Relaxed structures: MgAs2O6

In MgAs2O6, every Mg atom was replaced by Ca or Cd. Each began in the structure of MgAs2O6, and the atoms and the lattice relaxed within its symmetry.

MgAs2O6 (P-31m), relaxed in PBEsol (Quantum ESPRESSO):
{"group": "P-31m", "cell": {"a": 4.821, "c": 4.564}, "sites": [["As", "2d", "1/3", "2/3", 0.5], ["Mg", "1a", 0, 0, 0], ["O", "6k", 0, 0.3623, 0.274]]}

MgAs2O6 (P-31m), relaxed in LDA (ABINIT):
{"group": "P-31m", "cell": {"a": 4.746, "c": 4.472}, "sites": [["As", "2d", "1/3", "2/3", 0.5], ["Mg", "1a", 0, 0, 0], ["O", "6k", 0, 0.3623, 0.2743]]}

MgAs2O6 (P-31m), relaxed in r2SCAN-L (VASP):
{"group": "P-31m", "cell": {"a": 4.801, "c": 4.535}, "sites": [["As", "2d", "1/3", "2/3", 0.5], ["Mg", "1a", 0, 0, 0], ["O", "6k", 0, 0.3617, 0.2748]]}

CaAs2O6 (P-31m), relaxed in r2SCAN (VASP):
{"group": "P-31m", "cell": {"a": 4.848, "c": 5.108}, "sites": [["As", "2d", "1/3", "2/3", 0.5], ["Ca", "1a", 0, 0, 0], ["O", "6k", 0, 0.3771, 0.2982]]}

CaAs2O6 (P-31m), relaxed in PBEsol (Quantum ESPRESSO):
{"group": "P-31m", "cell": {"a": 4.888, "c": 5.08}, "sites": [["As", "2d", "1/3", "2/3", 0.5], ["Ca", "1a", 0, 0, 0], ["O", "6k", 0, 0.3758, 0.2936]]}

CaAs2O6 (P-31m), relaxed in LDA (ABINIT):
{"group": "P-31m", "cell": {"a": 4.811, "c": 4.989}, "sites": [["As", "2d", "1/3", "2/3", 0.5], ["Ca", "1a", 0, 0, 0], ["O", "6k", 0, 0.3759, 0.2941]]}

CaAs2O6 (P-31m), relaxed in r2SCAN-L (VASP):
{"group": "P-31m", "cell": {"a": 4.875, "c": 5.086}, "sites": [["As", "2d", "1/3", "2/3", 0.5], ["Ca", "1a", 0, 0, 0], ["O", "6k", 0, 0.3768, 0.2953]]}

CdAs2O6 (P-31m), relaxed in r2SCAN (VASP):
{"group": "P-31m", "cell": {"a": 4.853, "c": 4.913}, "sites": [["As", "2d", "1/3", "2/3", 0.5], ["Cd", "1a", 0, 0, 0], ["O", "6k", 0, 0.3759, 0.2916]]}

CdAs2O6 (P-31m), relaxed in LDA (ABINIT):
{"group": "P-31m", "cell": {"a": 4.822, "c": 4.788}, "sites": [["As", "2d", "1/3", "2/3", 0.5], ["Cd", "1a", 0, 0, 0], ["O", "6k", 0, 0.375, 0.287]]}

CdAs2O6 (P-31m), relaxed in r2SCAN-L (VASP):
{"group": "P-31m", "cell": {"a": 4.884, "c": 4.921}, "sites": [["As", "2d", "1/3", "2/3", 0.5], ["Cd", "1a", 0, 0, 0], ["O", "6k", 0, 0.3762, 0.2898]]}

CdAs2O6 (P-31m), held on the lattice of MgAs2O6, relaxed in r2SCAN (VASP):
{"group": "P-31m", "cell": {"a": 4.774, "c": 4.532}, "sites": [["As", "2d", "1/3", "2/3", 0.5], ["Cd", "1a", 0, 0, 0], ["O", "6k", 0, 0.3779, 0.2775]]}

CdAs2O6 (P-31m), held on the lattice of MgAs2O6, relaxed in PBEsol (Quantum ESPRESSO):
{"group": "P-31m", "cell": {"a": 4.821, "c": 4.563}, "sites": [["As", "2d", "1/3", "2/3", 0.5], ["Cd", "1a", 0, 0, 0], ["O", "6k", 0, 0.3766, 0.2745]]}

CdAs2O6 (P-31m), held on the lattice of MgAs2O6, relaxed in LDA (ABINIT):
{"group": "P-31m", "cell": {"a": 4.746, "c": 4.472}, "sites": [["As", "2d", "1/3", "2/3", 0.5], ["Cd", "1a", 0, 0, 0], ["O", "6k", 0, 0.3769, 0.275]]}

CdAs2O6 (P-31m), held on the lattice of MgAs2O6, relaxed in r2SCAN-L (VASP):
{"group": "P-31m", "cell": {"a": 4.801, "c": 4.535}, "sites": [["As", "2d", "1/3", "2/3", 0.5], ["Cd", "1a", 0, 0, 0], ["O", "6k", 0, 0.3782, 0.2755]]}
